Relaxed structures: ScPt2Zn2Ga2

One point defect at a time was put into ScPt2Zn2Ga2: Zn-on-Sc antisite; Sc-on-Ga antisite; Ga-on-Pt antisite. The perfect cell has 28 atoms. Its lattice was held, and the atoms relaxed.

A neutral Zn-on-Sc antisite in ScPt2Zn2Ga2 (R-3m), 28-atom cell, relaxed in r2SCAN:
{"group": "R-3m", "cell": {"a": 8.711, "c": 20.79}, "sites": [["Ga", "6c", 0, 0, 0.1299], ["Ga", "18h", 0.008, 0.504, 0.8673], ["Pt", "6c", 0, 0, 0.255], ["Pt", "18h", 0.0032, 0.5016, 0.2529], ["Sc", "9e", 0, 0.5, 0], ["Zn", "3a", 0, 0, 0], ["Zn", "6c", 0, 0, 0.3917], ["Zn", "18h", 0.0095, 0.5047, 0.6115]]}

A neutral Zn-on-Sc antisite in ScPt2Zn2Ga2 (R-3m), 28-atom cell, relaxed in PBEsol:
{"group": "R-3m", "cell": {"a": 8.678, "c": 20.653}, "sites": [["Ga", "6c", 0, 0, 0.1299], ["Ga", "18h", 0.0072, 0.5036, 0.8675], ["Pt", "6c", 0, 0, 0.2556], ["Pt", "18h", 0.0031, 0.5015, 0.2534], ["Sc", "9e", 0, 0.5, 0], ["Zn", "3a", 0, 0, 0], ["Zn", "6c", 0, 0, 0.391], ["Zn", "18h", 0.0088, 0.5044, 0.6119]]}

A neutral Sc-on-Ga antisite in ScPt2Zn2Ga2 (R-3m), 28-atom cell, relaxed in r2SCAN:
{"group": "R3m", "cell": {"a": 8.711, "c": 20.79}, "sites": [["Ga", "3a", 0, 0, 0.1344], ["Ga", "9b", 0.0038, 0.5019, 0.8682], ["Ga", "9b", 0.0144, 0.5072, 0.1321], ["Pt", "3a", 0, 0, 0.2553], ["Pt", "3a", 0, 0, 0.74], ["Pt", "9b", 0.1669, 0.3337, 0.0801], ["Pt", "9b", 0.1671, 0.3342, 0.587], ["Sc", "3a", 0, 0, 0.0034], ["Sc", "3a", 0, 0, 0.8626], ["Sc", "9b", 0.1681, 0.3362, 0.3336], ["Zn", "3a", 0, 0, 0.3895], ["Zn", "3a", 0, 0, 0.5991], ["Zn", "9b", 0.0002, 0.5001, 0.3938], ["Zn", "9b", 0.0015, 0.5007, 0.6104]]}

A neutral Sc-on-Ga antisite in ScPt2Zn2Ga2 (R-3m), 28-atom cell, relaxed in PBEsol:
{"group": "R3m", "cell": {"a": 8.678, "c": 20.653}, "sites": [["Ga", "3a", 0, 0, 0.1343], ["Ga", "9b", 0.0028, 0.5014, 0.8682], ["Ga", "9b", 0.0117, 0.5058, 0.1319], ["Pt", "3a", 0, 0, 0.2558], ["Pt", "3a", 0, 0, 0.7403], ["Pt", "9b", 0, 0.5, 0.7461], ["Pt", "9b", 0.1669, 0.3337, 0.5876], ["Sc", "3a", 0, 0, 0.0035], ["Sc", "3a", 0, 0, 0.8633], ["Sc", "9b", 0.167, 0.334, 0.3335], ["Zn", "3a", 0, 0, 0.3903], ["Zn", "3a", 0, 0, 0.6017], ["Zn", "9b", 0.0006, 0.5003, 0.3924], ["Zn", "9b", 0.0019, 0.501, 0.6105]]}

A neutral Ga-on-Pt antisite in ScPt2Zn2Ga2 (R-3m), 28-atom cell, relaxed in r2SCAN:
{"group": "R3m", "cell": {"a": 8.711, "c": 20.79}, "sites": [["Ga", "3a", 0, 0, 0.1316], ["Ga", "3a", 0, 0, 0.7493], ["Ga", "3a", 0, 0, 0.87], ["Ga", "9b", 0.0099, 0.5049, 0.868], ["Ga", "9b", 0.0185, 0.5092, 0.134], ["Pt", "3a", 0, 0, 0.2524], ["Pt", "9b", 0.1673, 0.3346, 0.5882], ["Pt", "9b", 0.1676, 0.3353, 0.0801], ["Sc", "3a", 0, 0, 0.0008], ["Sc", "9b", 0.1732, 0.3464, 0.3334], ["Zn", "3a", 0, 0, 0.3827], ["Zn", "3a", 0, 0, 0.5905], ["Zn", "9b", 0.1669, 0.3339, 0.7257], ["Zn", "9b", 0.1676, 0.3352, 0.9447]]}

A neutral Ga-on-Pt antisite in ScPt2Zn2Ga2 (R-3m), 28-atom cell, relaxed in PBEsol:
{"group": "R3m", "cell": {"a": 8.678, "c": 20.653}, "sites": [["Ga", "3a", 0, 0, 0.1314], ["Ga", "3a", 0, 0, 0.7476], ["Ga", "3a", 0, 0, 0.8696], ["Ga", "9b", 0.0095, 0.5048, 0.8682], ["Ga", "9b", 0.0183, 0.5092, 0.1339], ["Pt", "3a", 0, 0, 0.2529], ["Pt", "9b", 0.1674, 0.3349, 0.0796], ["Pt", "9b", 0.1676, 0.3352, 0.5887], ["Sc", "3a", 0, 0, 0.0007], ["Sc", "9b", 0.1724, 0.3449, 0.3335], ["Zn", "3a", 0, 0, 0.383], ["Zn", "3a", 0, 0, 0.5926], ["Zn", "9b", 0, 0.5, 0.3917], ["Zn", "9b", 0.1675, 0.3351, 0.9452]]}
